Crystal record: Y3PtPd2In3 (P-62m)

The starting structure is a calculated one from the Open Quantum Materials Database.

The geometry is from r2SCAN (our DFT code, 500 eV cutoff) under symmetry constraints. Single-point runs followed with the hybrid HSE06 (our DFT code). Values from PBEsol (our DFT code) and the machine-learned potential MACE-MPA-0 follow a separate relaxation.

Computing times, on virtual CPUs of a shared AMD EPYC server
Method | k-points | One run
r2SCAN (our DFT code) | 5×5×8 | 82 s on 1 CPU
r2SCAN (VASP) | 5×5×8 | not given
PBEsol (our DFT code) | 5×5×8 | 44 s on 1 CPU
r2SCAN+SOC (our DFT code) | 5×5×8 | 2 min on 2 CPUs
HSE06 (our DFT code) | 5×5×8 | 3.3 min on 8 CPUs
HSE12s (our DFT code) | 5×5×8 | 2.5 min on 8 CPUs
MACE-MPA-0 | n/a | under 1 s on 1 CPU
One run is the wall time to compute the 9-atom cell from scratch, at fixed geometry with those k-points, plus any analysis of its bands, orbitals and charges, which differs between methods.

HSE06 tends to make a metal's bands too wide and its moments too large, so a GGA is often nearer to measurement. The density of states is a broadened average over interpolated bands, and can be 20% or more from the value at the Fermi level itself.

The crystal is hexagonal (P-62m). Its primitive cell in extended XYZ format, in Å:
9
Lattice="7.6532 0 0 -3.8266 6.6279 0 0 0 3.8682" pbc="T T T"
Y -2.28 3.95 0
Y 4.561 0 0
Y 1.546 2.678 0
Pd 3.827 2.209 1.934
Pd 0 4.419 1.934
In -0.998 1.729 1.934
In 1.996 0 1.934
In 2.829 4.899 1.934
Pt 0 0 0

Method | Formation energy (eV/atom) | Volume per atom (Å³) | Bulk modulus (GPa) | Density of states at E_F (states/eV per atom)
r2SCAN | −0.969 | 21.80 | n/a | 0.72
HSE06 | n/a | n/a | n/a | 0.62
PBEsol | −0.894 | 21.19 | 97 | 0.75
MACE-MPA-0 | −0.879 | 22.40 | 89 | n/a

It has no band gap in r2SCAN. It has none in HSE06 or HSE12s either.

At 0 K, PBEsol finds no imaginary vibration at the zone centre.